Relaxed structures: InAu2Sb

Films of InAu2Sb were cut with (10-10) or (11-20) faces. Each has the bulk's composition, and bare surfaces. Indices refer to the conventional cell of the ordered crystal (R-3m). The in-plane lattice was held at the bulk's, and all atoms relaxed.

InAu2Sb (R-3m), relaxed in PBEsol:
{"group": "R-3m", "cell": {"a": 4.172, "c": 17.716}, "sites": [["Au", "6c", 0, 0, 0.2506], ["In", "3a", 0, 0, 0], ["Sb", "3b", 0, 0, 0.5]]}

The (11-20) surface of InAu2Sb (R-3m), 10.4 Å film, relaxed in r2SCAN:
20
Lattice="6.5 0.0435 0 -2.7374 6.709 0 0 0 21.344" pbc="T T F"
In -1.369 3.355 6.526
Sb 3.25 0.022 6.574
Au 1.148 2.034 6.606
Au 2.614 4.718 6.606
In 0 0 8.12
Au 4.172 1.663 8.587
Au -0.409 5.09 8.587
Sb 1.881 3.376 9.016
Sb 3.25 0.022 10.672
Au 0.682 1.278 10.672
In -1.369 3.355 10.672
Au 3.081 5.474 10.672
Sb 1.881 3.376 12.328
Au 4.172 1.663 12.757
Au -0.409 5.09 12.757
In 0 0 13.224
Au 1.148 2.034 14.738
Au 2.614 4.718 14.738
Sb 3.25 0.022 14.77
In -1.369 3.355 14.818

The (11-20) surface of InAu2Sb (R-3m), 10.4 Å film, relaxed in PBEsol:
20
Lattice="6.3762 0 0 -2.73 6.6909 0 0 0 21.344" pbc="T T F"
In -1.365 3.345 6.524
Sb 3.188 0 6.598
Au 1.165 2.05 6.612
Au 2.482 4.64 6.612
In 0 0 8.083
Au 4.105 1.635 8.603
Au -0.459 5.056 8.603
Sb 1.823 3.345 9.045
Sb 3.188 0 10.672
Au 0.627 1.255 10.672
In -1.365 3.345 10.672
Au 3.019 5.435 10.672
Sb 1.823 3.345 12.299
Au 4.105 1.635 12.741
Au -0.459 5.056 12.741
In 0 0 13.261
Sb 3.188 0 14.746
Au 1.165 2.05 14.732
Au 2.482 4.64 14.732
In -1.365 3.345 14.82
